Relaxed structures from a DFT study of C on Dy's site in Dy2O3 (Ia-3)

They can include metastable forms and reference structures, such as a clean host or a free molecule. Learned potentials proposed many of the starting structures, and made any amorphous part.

A periodic cell (CDy63O96, atomic moments summing to 0.6 μB), relaxed in r2SCAN:
160
Lattice="-10.5989 -10.5989 0 -10.5989 0 -10.5989 0 -10.5989 -10.5989" pbc="T T T"
O -12.007 -11.951 -20.144
O -14.857 -14.398 -19.83
O -17.307 -17.047 -19.693
O -19.413 -19.914 -19.584
C -9.025 -10.286 -18.777
Dy -13.593 -15.896 -18.555
Dy -12.915 -10.594 -18.556
Dy -10.625 -7.884 -18.283
Dy -15.916 -13.247 -18.221
O -9.207 -10.012 -17.526
O -17.285 -14.861 -17.415
O -14.541 -11.646 -17.411
O -14.825 -17.368 -17.294
O -11.698 -12.115 -17.252
O -16.84 -19.545 -17.173
O -19.718 -17.366 -16.992
O -14.429 -14.528 -16.951
O -12.025 -9.226 -16.966
Dy -13.254 -18.211 -15.903
Dy -15.915 -15.906 -15.92
Dy -18.559 -13.591 -15.907
Dy -13.294 -12.932 -15.896
Dy -7.864 -8.293 -15.908
Dy -10.601 -5.305 -15.898
Dy -10.673 -10.675 -15.814
O -17.423 -17.278 -14.866
O -12.115 -14.536 -14.861
O -14.398 -9.232 -14.886
O -14.37 -19.807 -14.821
O -9.148 -12.002 -14.83
O -9.562 -9.124 -14.608
O -11.677 -17.389 -14.537
O -16.951 -14.414 -14.545
O -14.877 -12.093 -14.54
O -11.647 -6.796 -14.544
O -14.552 -16.931 -14.422
O -19.829 -14.853 -14.406
O -9.255 -14.888 -14.359
O -12.001 -11.676 -14.391
O -6.675 -9.542 -14.38
Dy -15.891 -18.557 -13.593
Dy -10.611 -13.28 -13.575
Dy -18.211 -15.901 -13.258
Dy -12.944 -15.891 -13.257
Dy -13.604 -10.587 -13.257
Dy -8.287 -10.616 -13.27
Dy -2.995 -10.603 -13.26
Dy -12.909 -5.295 -13.257
Dy -10.615 -18.521 -12.943
Dy -15.904 -13.253 -12.935
Dy -5.293 -13.251 -12.914
Dy -10.593 -7.951 -12.936
O -11.959 -20.141 -12.076
O -9.234 -16.956 -12.073
O -14.557 -14.85 -12.097
O -17.261 -11.655 -12.134
O -6.673 -11.649 -12.109
O -11.96 -9.549 -12.127
O -9.232 -6.334 -12.108
O -11.7 -14.384 -11.977
O -9.564 -12.102 -11.971
O -14.813 -9.112 -11.997
O -4.262 -9.099 -11.97
O -6.349 -6.784 -11.98
O -11.648 -3.789 -11.968
O -20.143 -12.051 -11.875
O -12.115 -17.256 -11.663
O -17.428 -14.516 -11.654
O -14.404 -11.968 -11.673
O -9.102 -9.224 -11.685
O -12.079 -6.665 -11.657
O -6.791 -14.53 -11.621
O -3.799 -11.963 -11.62
Dy -10.592 -21.069 -10.633
Dy -8.034 -18.226 -10.597
Dy -10.623 -15.852 -10.624
Dy -13.28 -13.584 -10.583
Dy -18.458 -12.913 -10.595
Dy -7.951 -12.901 -10.607
Dy -15.86 -10.669 -10.603
Dy -10.603 -10.595 -10.617
Dy -5.311 -10.594 -10.606
Dy -13.255 -8.28 -10.614
Dy -2.687 -8.263 -10.607
Dy -7.954 -7.604 -10.614
Dy -15.911 -5.323 -10.596
Dy -10.593 -5.283 -10.617
Dy -5.312 -5.282 -10.581
Dy -13.247 -2.974 -10.599
O -9.105 -14.503 -9.559
O -12.101 -11.961 -9.568
O -6.811 -9.22 -9.567
O -14.392 -6.663 -9.552
O -3.828 -6.662 -9.558
O -9.126 -3.83 -9.518
O -16.838 -12.19 -9.358
O -9.639 -17.277 -9.248
O -14.853 -14.42 -9.218
O -6.352 -12.086 -9.234
O -11.652 -9.092 -9.247
O -1.114 -9.074 -9.231
O -9.561 -6.768 -9.246
O -11.984 -14.831 -9.105
O -9.236 -11.631 -9.114
O -14.565 -9.556 -9.111
O -3.947 -9.552 -9.101
O -6.695 -6.34 -9.114
O -11.974 -4.253 -9.099
O -9.207 -0.878 -8.667
Dy -10.605 -13.24 -8.297
Dy -5.316 -7.939 -8.296
Dy -15.872 -7.951 -8.226
Dy -10.659 -2.712 -8.22
Dy -8.309 -15.904 -7.973
Dy -12.907 -10.596 -7.957
Dy -7.617 -10.592 -7.961
Dy -8.301 -5.287 -7.942
Dy -3.02 -5.266 -7.948
Dy -10.604 -7.941 -7.622
Dy -5.365 -2.57 -7.586
O -14.495 -11.624 -6.805
O -9.232 -9.549 -6.814
O -11.966 -6.337 -6.805
O -1.366 -6.34 -6.828
O -6.692 -4.288 -6.797
O -9.557 -14.429 -6.679
O -11.633 -12.086 -6.678
O -6.352 -9.102 -6.687
O -4.251 -6.798 -6.678
O -9.584 -3.824 -6.649
O -6.813 -11.973 -6.354
O -12.093 -9.219 -6.358
O -9.106 -6.672 -6.357
O -3.81 -3.918 -6.328
O -6.617 -1.531 -6.081
Dy -15.922 -10.591 -5.358
Dy -13.257 -12.898 -5.303
Dy -10.597 -10.592 -5.308
Dy -5.311 -10.592 -5.318
Dy -7.95 -8.282 -5.313
Dy -2.651 -7.612 -5.314
Dy -10.601 -5.312 -5.287
Dy -5.305 -5.293 -5.302
Dy -7.93 -3.001 -5.279
O -6.799 -6.681 -4.252
O -1.471 -3.92 -4.253
O -9.098 -11.973 -4.236
O -9.562 -9.086 -3.96
O -6.341 -3.844 -3.89
O -4.211 -1.493 -3.9
O -11.947 -11.634 -3.79
O -6.67 -9.553 -3.824
O -3.921 -6.359 -3.803
Dy -10.59 -13.23 -2.968
Dy -5.313 -7.954 -2.975
Dy -8.273 -10.582 -2.66
Dy -7.601 -5.311 -2.636
O -3.923 -4.263 -1.48
O -6.372 -6.793 -1.366
O -9.122 -9.185 -1.155

A periodic cell (CDy31O48, charge +1), relaxed in r2SCAN:
80
Lattice="0 0 -10.5989 0 10.5989 0 10.5989 0 0" pbc="T T T"
Dy 7.936 7.584 -10.589
Dy 5.369 10.438 -10.589
Dy 0.036 10.556 -10.577
Dy 2.645 8.334 -10.518
O 6.8 3.921 -9.565
O 1.519 6.629 -9.569
O 9.041 9.232 -9.557
O 4.428 8.923 -9.384
O 1.023 3.816 -9.26
O 9.522 1.508 -9.249
O 6.371 6.74 -9.221
O 1.264 9.447 -9.201
O 6.612 1.056 -9.104
O 3.925 4.174 -9.13
O 9.228 6.325 -9.122
O 3.319 1.357 -8.98
Dy 5.411 2.741 -8.337
Dy 0.025 7.95 -8.305
Dy 2.308 5.294 -7.962
Dy 7.614 5.332 -7.965
Dy 8.301 10.588 -7.961
C 3.009 1.282 -7.736
Dy 10.546 2.719 -7.686
Dy 5.244 7.993 -7.61
O 1.82 1.188 -7.262
O 3.995 1.474 -6.847
O 9.214 4.242 -6.817
O 3.932 6.271 -6.814
O 6.696 9.578 -6.8
O 6.326 3.725 -6.672
O 1.045 6.751 -6.687
O 9.55 9.095 -6.674
O 9.261 1.362 -6.368
O 1.462 3.876 -6.361
O 6.797 6.651 -6.347
O 3.972 9.062 -6.124
Dy 7.987 2.956 -5.29
Dy 5.314 5.312 -5.301
Dy 10.59 5.307 -5.309
Dy 2.665 7.575 -5.321
Dy 7.937 8.257 -5.324
Dy 5.298 10.478 -5.282
Dy 10.559 10.478 -5.252
Dy 2.607 2.396 -5.161
O 6.827 1.349 -4.27
O 9.1 6.662 -4.263
O 1.489 9.198 -4.277
O 3.804 3.921 -4.242
O 1.021 1.479 -3.998
O 3.928 1.075 -3.877
O 9.562 3.789 -3.936
O 4.262 6.745 -3.918
O 6.356 9.087 -3.929
O 6.687 4.217 -3.828
O 1.359 6.301 -3.786
O 9.243 9.552 -3.834
Dy 5.323 2.625 -2.988
Dy 0.018 7.915 -2.98
Dy 8.279 5.292 -2.659
Dy 2.32 10.562 -2.667
Dy 7.611 10.59 -2.657
Dy 2.994 5.31 -2.633
Dy 10.57 2.629 -2.318
Dy 5.27 7.921 -2.316
O 9.22 1.041 -1.528
O 1.372 4.221 -1.489
O 6.651 6.33 -1.51
O 3.942 9.597 -1.517
O 6.327 1.452 -1.375
O 4.244 3.763 -1.365
O 9.537 6.791 -1.382
O 1.056 9.119 -1.428
O 1.541 1.364 -1.073
O 9.102 3.912 -1.065
O 3.789 6.667 -1.058
O 6.787 9.211 -1.052
Dy 7.948 2.291 -0.043
Dy 2.571 3.025 -0.049
Dy 5.273 5.335 -0.004
Dy 10.592 5.326 -0.019

A periodic cell (CDy31O48, charge -2, atomic moments summing to 0.7 μB), relaxed in r2SCAN:
80
Lattice="0 0 -10.5989 0 10.5989 0 10.5989 0 0" pbc="T T T"
Dy 5.299 5.356 -10.559
Dy 7.971 7.629 -10.58
Dy 0.027 0.143 -10.514
Dy 2.724 8.344 -10.542
Dy 5.297 10.579 -10.532
O 4.012 1.542 -9.818
O 6.779 3.954 -9.572
O 9.188 9.252 -9.568
O 1.508 6.745 -9.53
O 4.459 8.883 -9.392
O 9.422 1.683 -9.297
O 1.051 3.82 -9.248
O 6.43 6.772 -9.202
O 6.719 1.019 -9.093
O 3.917 4.305 -9.104
O 9.287 6.368 -9.081
O 1.52 9.773 -8.832
Dy 5.271 2.584 -8.32
Dy 0.018 7.991 -8.222
Dy 2.299 5.3 -7.952
Dy 7.629 5.301 -7.951
Dy 8.372 10.597 -7.951
C 0.812 10.592 -7.944
Dy 0.016 2.611 -7.678
Dy 5.27 8.015 -7.584
O 1.519 0.834 -7.076
O 9.287 4.232 -6.821
O 3.917 6.294 -6.799
O 6.716 9.579 -6.81
O 6.43 3.828 -6.701
O 1.051 6.779 -6.654
O 9.416 8.911 -6.604
O 4.458 1.716 -6.512
O 1.507 3.856 -6.374
O 9.187 1.347 -6.335
O 6.777 6.645 -6.331
O 4.01 9.057 -6.088
Dy 5.296 0.019 -5.372
Dy 2.724 2.256 -5.363
Dy 0.026 10.453 -5.393
Dy 7.971 2.971 -5.323
Dy 5.298 5.242 -5.344
Dy 0.023 5.279 -5.296
Dy 2.71 7.587 -5.283
Dy 7.883 8.237 -5.253
O 3.767 3.89 -4.27
O 6.85 1.383 -4.244
O 9.126 6.651 -4.228
O 1.501 9.185 -4.229
O 1.028 1.443 -4.023
O 9.554 3.804 -3.94
O 4.301 6.735 -3.905
O 6.357 9.136 -3.885
O 3.916 1.038 -3.786
O 6.678 4.24 -3.818
O 1.374 6.327 -3.777
O 9.27 9.54 -3.817
Dy 5.307 2.619 -3.001
Dy 0.02 7.956 -2.955
Dy 2.297 0 -2.653
Dy 7.638 0.001 -2.653
Dy 3.021 5.3 -2.651
Dy 8.281 5.298 -2.651
Dy 0.019 2.643 -2.35
Dy 5.306 7.981 -2.303
O 9.27 1.058 -1.487
O 1.373 4.272 -1.528
O 6.679 6.359 -1.486
O 3.917 9.562 -1.519
O 6.359 1.464 -1.418
O 4.301 3.863 -1.399
O 9.553 6.795 -1.364
O 1.027 9.156 -1.282
O 1.501 1.415 -1.076
O 9.127 3.948 -1.073
O 6.851 9.217 -1.063
O 3.769 6.71 -1.032
Dy 7.885 2.36 -0.049
Dy 2.71 3.012 -0.021
Dy 0.024 5.321 -0.007

A periodic cell (CDy31O48, charge +1), relaxed in HSE06:
80
Lattice="0 0 -10.5989 0 10.5989 0 10.5989 0 0" pbc="T T T"
Dy 5.31 5.274 -10.57
Dy 7.955 7.593 -10.573
O 9.201 9.235 -9.566
O 6.821 3.931 -9.538
O 1.525 6.765 -9.532
O 4.408 8.957 -9.375
O 9.551 1.515 -9.277
O 1.011 3.868 -9.268
O 6.378 6.758 -9.218
O 6.607 1.053 -9.103
O 3.913 4.099 -9.105
O 9.275 6.373 -9.075
O 2.817 1.11 -9.046
O 1.515 9.898 -8.881
C 1.992 0.408 -8.376
Dy 0.02 7.925 -8.258
Dy 5.35 2.664 -8.164
Dy 8.317 0.003 -7.965
Dy 2.327 5.289 -7.958
Dy 7.621 5.333 -7.942
Dy 10.558 2.73 -7.674
Dy 5.256 8.005 -7.594
O 1.515 0.826 -7.241
O 9.257 4.262 -6.814
O 3.941 6.272 -6.82
O 6.727 9.567 -6.824
O 6.419 3.824 -6.684
O 1.056 6.761 -6.673
O 9.57 9.095 -6.695
O 4.434 1.669 -6.515
O 9.219 1.368 -6.383
O 1.501 3.847 -6.4
O 6.803 6.676 -6.332
O 3.953 9.082 -6.141
Dy 5.285 10.585 -5.36
Dy 2.767 2.324 -5.326
Dy 7.979 2.965 -5.299
Dy 0.029 5.286 -5.292
Dy 5.329 5.299 -5.303
Dy 2.697 7.581 -5.3
Dy 7.948 8.279 -5.314
Dy 0.016 10.515 -5.296
O 3.807 3.911 -4.253
O 9.137 6.671 -4.262
O 6.856 1.367 -4.244
O 1.506 9.19 -4.247
O 1.068 1.478 -4.051
O 9.563 3.8 -3.946
O 4.282 6.744 -3.905
O 6.407 9.082 -3.907
O 3.949 1.039 -3.787
O 6.691 4.235 -3.81
O 1.378 6.302 -3.763
O 9.282 9.573 -3.827
Dy 5.321 2.62 -2.991
Dy 0.028 7.93 -2.98
Dy 8.29 5.306 -2.666
Dy 2.346 10.583 -2.697
Dy 7.617 10.595 -2.689
Dy 3.018 5.274 -2.646
Dy 0.018 2.657 -2.375
Dy 5.329 7.921 -2.34
O 9.246 1.064 -1.542
O 1.385 4.235 -1.476
O 6.674 6.325 -1.48
O 3.97 9.563 -1.533
O 6.344 1.466 -1.361
O 9.538 6.817 -1.374
O 4.243 3.742 -1.339
O 1.07 9.101 -1.313
O 1.518 1.368 -1.119
O 9.129 3.936 -1.069
O 3.808 6.654 -1.038
O 6.836 9.224 -1.019
Dy 10.552 0.044 -0.117
Dy 7.926 2.343 -0.021
Dy 2.561 2.995 -0.021
Dy 0.007 5.351 -0.033
Dy 2.767 8.286 -0.012
Dy 5.393 10.457 -0.003

A periodic cell (CDy31O48, net moment 1 μB), relaxed in HSE06:
80
Lattice="0 0 -10.5989 0 10.5989 0 10.5989 0 0" pbc="T T T"
Dy 5.327 5.287 -10.587
Dy 7.971 7.629 -10.59
O 6.839 3.94 -9.564
O 9.243 9.247 -9.568
O 1.528 6.779 -9.532
O 4.394 9.033 -9.36
O 9.533 1.525 -9.259
O 1.018 3.926 -9.275
O 6.391 6.781 -9.23
O 6.67 1.04 -9.115
O 3.927 4.149 -9.112
O 9.267 6.356 -9.109
O 1.842 1.272 -9.01
O 1.457 9.722 -8.69
C 1.635 0.305 -8.204
Dy 5.36 2.647 -8.244
Dy 10.591 7.886 -8.235
Dy 2.339 5.297 -7.974
Dy 7.633 5.325 -7.962
Dy 8.337 10.597 -7.974
Dy 0.029 2.705 -7.705
Dy 5.267 8.024 -7.611
O 1.456 0.578 -6.963
O 9.293 4.255 -6.849
O 3.951 6.295 -6.83
O 6.743 9.563 -6.833
O 6.426 3.815 -6.708
O 1.068 6.745 -6.664
O 9.565 9.08 -6.667
O 4.391 1.634 -6.615
O 9.233 1.368 -6.387
O 1.535 3.829 -6.411
O 6.816 6.67 -6.347
O 4.002 9.07 -6.108
Dy 5.316 0.008 -5.389
Dy 2.784 2.305 -5.337
Dy 7.995 2.968 -5.33
Dy 0.049 5.271 -5.296
Dy 5.333 5.29 -5.33
Dy 2.708 7.592 -5.299
Dy 7.948 8.266 -5.307
Dy 10.582 10.518 -5.234
O 6.883 1.372 -4.268
O 3.822 3.904 -4.275
O 9.157 6.658 -4.269
O 1.512 9.188 -4.224
O 1.084 1.486 -4.054
O 9.571 3.794 -3.963
O 4.303 6.742 -3.919
O 6.413 9.104 -3.923
O 3.982 1.045 -3.814
O 6.703 4.242 -3.829
O 1.391 6.302 -3.771
O 9.273 9.521 -3.785
Dy 5.344 2.626 -2.985
Dy 0.051 7.928 -2.959
Dy 7.645 0 -2.674
Dy 3.044 5.277 -2.653
Dy 8.302 5.301 -2.673
Dy 2.386 10.589 -2.694
Dy 0.047 2.664 -2.382
Dy 5.352 7.94 -2.35
O 3.987 9.536 -1.553
O 9.308 1.05 -1.518
O 1.417 4.238 -1.495
O 6.696 6.335 -1.491
O 6.43 1.487 -1.405
O 4.282 3.806 -1.38
O 9.544 6.821 -1.384
O 1.1 9.125 -1.284
O 1.544 1.398 -1.197
O 9.155 3.94 -1.085
O 6.848 9.237 -1.052
O 3.823 6.67 -1.04
Dy 0.064 0.119 -0.053
Dy 0.04 5.353 -0.053
Dy 7.96 2.341 -0.031
Dy 2.628 2.956 -0.017
Dy 2.79 8.287 -0.006
Dy 5.366 10.544 -0.012

A periodic cell (CDy31O48, charge -1), relaxed in HSE06:
80
Lattice="0 0 -10.5989 0 10.5989 0 10.5989 0 0" pbc="T T T"
Dy 0.046 0.144 -10.577
Dy 5.301 5.319 -10.569
Dy 7.959 7.63 -10.582
Dy 2.748 8.278 -10.588
Dy 5.285 10.565 -10.536
O 3.99 1.51 -9.813
O 6.78 3.927 -9.572
O 1.492 6.751 -9.526
O 9.218 9.246 -9.54
O 4.398 8.901 -9.371
O 9.44 1.571 -9.253
O 1.029 3.852 -9.259
O 6.408 6.77 -9.21
O 6.694 1.011 -9.092
O 3.91 4.284 -9.104
O 9.257 6.334 -9.091
O 1.447 9.722 -8.681
C 1.368 0.379 -8.35
Dy 5.247 2.576 -8.319
Dy 10.572 7.885 -8.231
Dy 2.309 5.291 -7.955
Dy 7.603 5.282 -7.955
Dy 8.307 10.597 -7.958
Dy 0.01 2.653 -7.704
Dy 5.252 8 -7.589
O 1.389 0.663 -7.08
O 9.277 4.232 -6.836
O 3.917 6.294 -6.799
O 6.721 9.555 -6.81
O 6.403 3.808 -6.696
O 1.037 6.747 -6.65
O 9.552 9.063 -6.65
O 4.393 1.664 -6.543
O 9.205 1.35 -6.364
O 1.51 3.824 -6.392
O 6.801 6.656 -6.333
O 3.998 9.062 -6.086
Dy 5.294 0.013 -5.367
Dy 2.765 2.308 -5.316
Dy 7.961 2.96 -5.332
Dy 0.024 5.261 -5.289
Dy 5.313 5.264 -5.334
Dy 2.691 7.587 -5.287
Dy 7.931 8.261 -5.295
Dy 10.586 10.508 -5.25
O 3.793 3.904 -4.263
O 9.136 6.656 -4.25
O 6.862 1.367 -4.247
O 1.5 9.191 -4.208
O 1.058 1.476 -4.035
O 9.546 3.788 -3.951
O 4.289 6.742 -3.909
O 6.396 9.102 -3.912
O 3.946 1.039 -3.776
O 6.686 4.239 -3.816
O 1.37 6.316 -3.772
O 9.265 9.531 -3.791
Dy 5.328 2.622 -2.985
Dy 0.027 7.932 -2.944
Dy 8.284 5.299 -2.659
Dy 2.336 10.59 -2.655
Dy 3.018 5.285 -2.649
Dy 7.627 10.59 -2.642
Dy 0.018 2.657 -2.358
Dy 5.332 7.956 -2.326
O 9.277 1.051 -1.492
O 1.364 4.264 -1.531
O 6.684 6.344 -1.487
O 3.939 9.533 -1.537
O 6.375 1.466 -1.403
O 4.285 3.832 -1.392
O 9.545 6.801 -1.363
O 1.053 9.136 -1.269
O 1.512 1.404 -1.13
O 9.118 3.932 -1.072
O 6.848 9.213 -1.056
O 3.786 6.679 -1.047
Dy 7.898 2.332 -0.027
Dy 2.677 2.978 -0.005
Dy 0.016 5.312 -0.032

A periodic cell (CDy31O48, charge -2, net moment 1 μB), relaxed in HSE06:
80
Lattice="0 0 -10.5989 0 10.5989 0 10.5989 0 0" pbc="T T T"
Dy 5.28 5.345 -10.567
Dy 7.958 7.628 -10.585
Dy 0.054 0.182 -10.469
Dy 2.721 8.325 -10.543
Dy 5.289 10.565 -10.54
O 3.997 1.519 -9.827
O 6.759 3.946 -9.584
O 9.184 9.251 -9.555
O 1.495 6.738 -9.537
O 4.446 8.879 -9.383
O 9.355 1.688 -9.294
O 1.034 3.843 -9.264
O 6.417 6.768 -9.207
O 6.686 1.012 -9.1
O 3.904 4.29 -9.104
O 9.262 6.348 -9.097
O 1.489 9.67 -8.703
C 1.121 0.326 -8.275
Dy 5.254 2.578 -8.332
Dy 10.595 7.931 -8.244
Dy 8.336 0.021 -7.973
Dy 2.29 5.286 -7.959
Dy 7.622 5.271 -7.963
Dy 0.051 2.542 -7.73
Dy 5.27 7.997 -7.585
O 1.455 0.681 -6.972
O 9.284 4.216 -6.841
O 3.914 6.291 -6.811
O 6.74 9.559 -6.821
O 6.407 3.811 -6.707
O 1.035 6.752 -6.657
O 9.543 9.041 -6.643
O 4.444 1.677 -6.534
O 1.518 3.818 -6.399
O 9.189 1.343 -6.349
O 6.807 6.645 -6.335
O 4.019 9.048 -6.077
Dy 5.31 0.006 -5.37
Dy 2.736 2.243 -5.364
Dy 7.971 2.965 -5.346
Dy 0.024 5.24 -5.312
Dy 5.3 5.251 -5.348
Dy 2.689 7.588 -5.294
Dy 7.935 8.26 -5.293
Dy 0.008 10.508 -5.286
O 3.772 3.884 -4.285
O 9.139 6.651 -4.259
O 6.864 1.367 -4.249
O 1.506 9.185 -4.203
O 1.04 1.468 -4.015
O 9.541 3.788 -3.95
O 4.288 6.734 -3.916
O 6.394 9.097 -3.91
O 3.931 1.019 -3.791
O 6.674 4.238 -3.825
O 1.369 6.315 -3.783
O 9.266 9.521 -3.792
Dy 5.306 2.614 -3.01
Dy 0.03 7.939 -2.941
Dy 3.013 5.282 -2.659
Dy 8.276 5.306 -2.674
Dy 2.311 10.592 -2.637
Dy 7.637 10.588 -2.641
Dy 0.005 2.648 -2.348
Dy 5.307 7.965 -2.322
O 9.262 1.064 -1.487
O 1.359 4.27 -1.533
O 6.667 6.348 -1.497
O 3.922 9.543 -1.526
O 6.34 1.449 -1.429
O 4.291 3.84 -1.402
O 9.539 6.799 -1.37
O 1.036 9.153 -1.258
O 1.504 1.416 -1.115
O 9.103 3.953 -1.088
O 6.841 9.207 -1.067
O 3.757 6.696 -1.046
Dy 7.86 2.362 -0.07
Dy 2.676 2.984 -0.01
Dy 0.008 5.311 -0.022

A periodic cell (CDy31O48, charge -3), relaxed in HSE06:
80
Lattice="0 0 -10.5989 0 10.5989 0 10.5989 0 0" pbc="T T T"
Dy 0.018 5.332 -10.59
Dy 5.295 5.377 -10.555
Dy 7.993 7.643 -10.567
Dy 2.688 8.368 -10.519
Dy 5.292 10.583 -10.537
Dy 0.086 0.204 -10.399
O 3.993 1.538 -9.808
O 6.775 3.969 -9.574
O 9.194 9.276 -9.571
O 1.513 6.732 -9.529
O 4.47 8.877 -9.396
O 9.356 1.723 -9.295
O 1.062 3.808 -9.257
O 6.44 6.786 -9.199
O 6.699 1.02 -9.089
O 3.921 4.315 -9.098
O 9.295 6.388 -9.075
O 1.538 9.739 -8.904
Dy 5.269 2.593 -8.321
Dy 0.076 8.087 -8.192
Dy 8.359 0 -7.95
Dy 2.29 5.297 -7.951
Dy 7.654 5.301 -7.95
C 0.79 10.593 -7.951
Dy 0.078 2.51 -7.709
Dy 5.271 8.007 -7.583
O 1.537 0.859 -7.002
O 9.295 4.209 -6.828
O 3.92 6.286 -6.805
O 6.697 9.581 -6.813
O 6.441 3.812 -6.706
O 1.064 6.792 -6.646
O 9.356 8.879 -6.609
O 4.47 1.721 -6.51
O 1.512 3.868 -6.371
O 9.192 1.325 -6.333
O 6.773 6.631 -6.327
O 3.993 9.06 -6.096
Dy 0.085 10.398 -5.503
Dy 5.29 0.018 -5.365
Dy 2.688 2.228 -5.388
Dy 7.992 2.956 -5.334
Dy 5.294 5.218 -5.35
Dy 0.017 5.269 -5.315
Dy 2.715 7.573 -5.275
Dy 7.87 8.228 -5.232
O 3.757 3.884 -4.269
O 6.854 1.375 -4.247
O 9.119 6.639 -4.231
O 1.517 9.167 -4.228
O 1.019 1.437 -4.017
O 9.554 3.802 -3.942
O 4.319 6.732 -3.904
O 6.338 9.142 -3.876
O 3.907 1.026 -3.789
O 6.679 4.234 -3.819
O 1.371 6.321 -3.78
O 9.267 9.517 -3.82
Dy 5.3 2.61 -3.02
Dy 0.018 7.964 -2.95
Dy 2.271 0 -2.653
Dy 7.664 0.002 -2.653
Dy 3.017 5.3 -2.652
Dy 8.279 5.299 -2.651
Dy 0.016 2.635 -2.354
Dy 5.297 7.989 -2.286
O 9.266 1.08 -1.482
O 1.371 4.278 -1.526
O 6.679 6.368 -1.485
O 3.908 9.575 -1.513
O 6.336 1.456 -1.429
O 4.318 3.866 -1.402
O 9.553 6.798 -1.362
O 1.018 9.163 -1.286
O 1.518 1.434 -1.077
O 9.12 3.96 -1.071
O 6.854 9.223 -1.059
O 3.76 6.715 -1.035
Dy 7.867 2.371 -0.074
Dy 2.715 3.028 -0.026

A periodic cell (CDy31O48, charge +1), relaxed in DD-RSH-CAM:
80
Lattice="0 0 -10.5989 0 10.5989 0 10.5989 0 0" pbc="T T T"
Dy 5.311 5.276 -10.571
Dy 7.955 7.59 -10.573
O 9.206 9.236 -9.567
O 6.821 3.931 -9.537
O 1.523 6.769 -9.528
O 4.411 8.952 -9.38
O 9.546 1.517 -9.276
O 1.01 3.875 -9.267
O 6.379 6.756 -9.217
O 6.608 1.053 -9.106
O 3.91 4.098 -9.11
O 9.276 6.371 -9.079
O 2.796 1.111 -9.031
O 1.508 9.925 -8.88
C 1.983 0.414 -8.375
Dy 0.014 7.924 -8.258
Dy 5.349 2.666 -8.165
Dy 8.315 0 -7.967
Dy 2.329 5.289 -7.955
Dy 7.62 5.337 -7.941
Dy 10.556 2.735 -7.673
Dy 5.26 8.005 -7.595
O 1.51 0.824 -7.254
O 9.253 4.261 -6.812
O 3.942 6.273 -6.819
O 6.73 9.566 -6.822
O 6.424 3.826 -6.686
O 1.056 6.76 -6.675
O 9.573 9.098 -6.695
O 4.443 1.676 -6.508
O 9.221 1.369 -6.387
O 1.498 3.846 -6.4
O 6.8 6.677 -6.332
O 3.964 9.07 -6.13
Dy 5.285 10.581 -5.358
Dy 2.77 2.325 -5.33
Dy 7.979 2.967 -5.295
Dy 0.029 5.287 -5.292
Dy 5.327 5.294 -5.305
Dy 2.7 7.579 -5.293
Dy 7.949 8.28 -5.316
Dy 0.014 10.516 -5.293
O 9.138 6.672 -4.26
O 6.853 1.365 -4.244
O 3.809 3.909 -4.248
O 1.5 9.188 -4.246
O 1.072 1.476 -4.053
O 9.564 3.804 -3.946
O 4.284 6.735 -3.903
O 6.411 9.082 -3.907
O 3.946 1.04 -3.789
O 6.691 4.235 -3.811
O 1.38 6.299 -3.766
O 9.283 9.567 -3.829
Dy 5.323 2.619 -2.993
Dy 0.03 7.927 -2.981
Dy 8.291 5.303 -2.665
Dy 2.348 10.579 -2.697
Dy 7.621 10.594 -2.692
Dy 3.02 5.277 -2.645
Dy 0.016 2.659 -2.377
Dy 5.327 7.918 -2.342
O 9.246 1.067 -1.541
O 1.387 4.233 -1.476
O 6.676 6.326 -1.478
O 3.971 9.561 -1.528
O 6.343 1.459 -1.364
O 9.537 6.814 -1.375
O 4.241 3.743 -1.339
O 1.07 9.103 -1.31
O 1.517 1.371 -1.121
O 9.131 3.935 -1.067
O 3.811 6.655 -1.037
O 6.839 9.22 -1.027
Dy 10.55 0.049 -0.12
Dy 7.922 2.34 -0.027
Dy 2.558 2.998 -0.018
Dy 0.009 5.352 -0.038
Dy 2.767 8.287 -0.013
Dy 5.401 10.449 -0.002
